Crystal record: Nb2CSi (R-3m)

This crystal was modelled from Ta2CSi (R-3m; itself made from TaC by substitution) by replacing Ta by Nb.

Method
GPAW relaxed the cell in PBEsol, with GPAW's PBE PAW data sets, plane waves to 550 eV, Gaussian smearing of 0.1 eV. A copy was also relaxed with the machine-learned potential PET-MAD-S 1.6.

Computing times, on virtual CPUs of a shared server
Method | k-points | One run
PBEsol (GPAW) | 14×14×14 | 2.7 min on 6 CPUs
SCAN (VASP) | 14×14×14 | not given
PET-MAD-S 1.6 | n/a | under 1 s on 1 CPU
One run is the wall time to compute the 4-atom cell from scratch, at fixed geometry with those k-points, plus any analysis of its bands, orbitals and charges, which differs between methods.

A machine-learned potential finds that this structure, once disturbed, distorts and gains at least 36 meV per atom. The density of states is a broadened average over interpolated bands, and can be 20% or more from the value at the Fermi level itself. The formation energy's elemental references include diamond-cubic C. The Fermi velocity is from interpolated bands, which at times puts it 10 to 20% too low.

Structure
The crystal is trigonal, R-3m (No. 166, hexagonal axes), with a = 3.137 Å, c = 19.554 Å. Its sites are C 3b (0, 0, 1/2); Si 3a (0, 0, 0); Nb 6c (0, 0, 0.2271).

Properties
Property | PBEsol | PET-MAD-S 1.6
Formation energy (eV/atom) | −0.503 | −0.524
Volume per atom (Å³) | 13.89 | 14.06
Bulk modulus (GPa) | n/a | 197
Density of states at E_F (states/eV per atom) | 0.67 | n/a
Mean Fermi velocity (10⁵ m/s) | 4.9 | n/a

It has no band gap in PBEsol, and the states at the Fermi level are mainly Nb d.

Stability
At 0 K, PET-MAD-S 1.6 finds it unstable, with imaginary vibration in a supercell of 16 atoms (down to 149i cm⁻¹).